Relaxed structures: TiTaC2

One point defect at a time was put into TiTaC2: Ti vacancy; Ti-on-Ta antisite. The perfect cell has 28 atoms. Its lattice was held, and the atoms relaxed.

A neutral Ti-on-Ta antisite in TiTaC2 (R-3m), 28-atom cell, relaxed in PBEsol:
{"group": "R-3", "cell": {"a": 8.188, "c": 15.109}, "sites": [["C", "6c", 0, 0, 0.2516], ["C", "18f", 0.0473, 0.2364, 0.4159], ["C", "18f", 0.0475, 0.2382, 0.9182], ["Ta", "18f", 0.0489, 0.2398, 0.1669], ["Ti", "3a", 0, 0, 0], ["Ti", "3b", 0, 0, 0.5], ["Ti", "18f", 0.0481, 0.237, 0.666]]}
